Relaxed structures: WMoO6

Biaxial strain was applied to WMoO6 in the (001) plane. Positive strain is tensile. Indices refer to the conventional cell of the ordered crystal (Pm). The atoms and the rest of the lattice relaxed, so that the only stress is the imposed one.

WMoO6 (Pm), +1.2% biaxial strain in the (001) plane, relaxed in rev-vdW-DF2 (VASP):
{"group": "Pm", "cell": {"a": 3.888, "b": 3.785, "c": 7.171, "beta": 103.88}, "sites": [["Mo", "1b", 0.3443, 0.5, 0.2927], ["O", "1a", 0.096, 0, 0.6719], ["O", "1a", 0.4418, 0, 0.3672], ["O", "1a", 0.7264, 0, 0.95], ["O", "1b", 0.2745, 0.5, 0.0524], ["O", "1b", 0.5641, 0.5, 0.6348], ["O", "1b", 0.9088, 0.5, 0.3268], ["W", "1a", 0.6441, 0, 0.7042]]}

WMoO6 (Pm), +2.4% biaxial strain in the (001) plane, relaxed in rev-vdW-DF2 (VASP):
{"group": "Pm", "cell": {"a": 3.934, "b": 3.829, "c": 7.067, "beta": 104.18}, "sites": [["Mo", "1b", 0.3383, 0.5, 0.2941], ["O", "1a", 0.0964, 0, 0.6728], ["O", "1a", 0.4371, 0, 0.3671], ["O", "1a", 0.7271, 0, 0.9523], ["O", "1b", 0.2738, 0.5, 0.0502], ["O", "1b", 0.5679, 0.5, 0.6353], ["O", "1b", 0.9081, 0.5, 0.3255], ["W", "1a", 0.6512, 0, 0.7027]]}

WMoO6 (Pm), +3.6% biaxial strain in the (001) plane, relaxed in rev-vdW-DF2 (VASP):
{"group": "Pm", "cell": {"a": 3.98, "b": 3.874, "c": 6.97, "beta": 104.51}, "sites": [["Mo", "1b", 0.3325, 0.5, 0.2954], ["O", "1a", 0.0965, 0, 0.6737], ["O", "1a", 0.4322, 0, 0.3671], ["O", "1a", 0.7276, 0, 0.9546], ["O", "1b", 0.2733, 0.5, 0.0481], ["O", "1b", 0.5723, 0.5, 0.6355], ["O", "1b", 0.9078, 0.5, 0.3243], ["W", "1a", 0.6579, 0, 0.7013]]}

WMoO6 (Pm), +3.6% biaxial strain in the (001) plane, other dimensions held, relaxed in rev-vdW-DF2 (VASP):
{"group": "Pm", "cell": {"a": 3.98, "b": 3.874, "c": 7.306, "beta": 104.04}, "sites": [["Mo", "1b", 0.3369, 0.5, 0.3035], ["O", "1a", 0.0932, 0, 0.667], ["O", "1a", 0.4346, 0, 0.3725], ["O", "1a", 0.7206, 0, 0.9346], ["O", "1b", 0.2807, 0.5, 0.0681], ["O", "1b", 0.5696, 0.5, 0.6299], ["O", "1b", 0.9109, 0.5, 0.3308], ["W", "1a", 0.6535, 0, 0.6936]]}
